Crystal record: TaWCuAl5 (Cmmm)

TaWCuAl5 was modelled from TaNbAgAl5 (Cmmm; itself made from TaAl3 by substitution) by replacing Nb by W, then replacing Ag by Cu.

Structure relaxed by PBEsol in the program VASP. Relaxed separately: the machine-learned potential SevenNet-0.

Computing times, on virtual CPUs of a shared server
Method | k-points | One run
PBEsol (VASP) | 8×8×7 | 4 min on 1 CPU
SevenNet-0 | n/a | under 1 s on 1 CPU
One run is the wall time to compute the 8-atom cell from scratch, at fixed geometry with those k-points, plus any analysis of its bands, orbitals and charges, which differs between methods.

The density of states is a broadened average over interpolated bands, and can be 20% or more from the value at the Fermi level itself.

data_TaWCuAl5
_symmetry_space_group_name_H-M 'Cmmm'
_symmetry_Int_Tables_number 65
_cell_length_a 5.311
_cell_length_b 8.342
_cell_length_c 5.363
_cell_angle_alpha 90
_cell_angle_beta 90
_cell_angle_gamma 90
loop_
_atom_site_label
_atom_site_fract_x
_atom_site_fract_y
_atom_site_fract_z
Al1 0.25 0.25 0.2485
Al2 0 0 0.5
W1 0 0.5 0.5
Cu1 0 0.5 0
Ta1 0 0 0

At 0 K, SevenNet-0 finds almost no stiffness against one strain.

Property | Method and value
Formation energy (eV/atom) | PBEsol gives −0.173, SevenNet-0 gives −0.176
Volume per atom (Å³) | PBEsol gives 14.85, SevenNet-0 gives 14.98
Density of states at E_F (states/eV per atom) | PBEsol gives 0.34

It has no band gap in PBEsol, and the states at the Fermi level are mainly Ta d and W d. The force field EAM disagrees on the volume per atom, giving 16.04 Å³.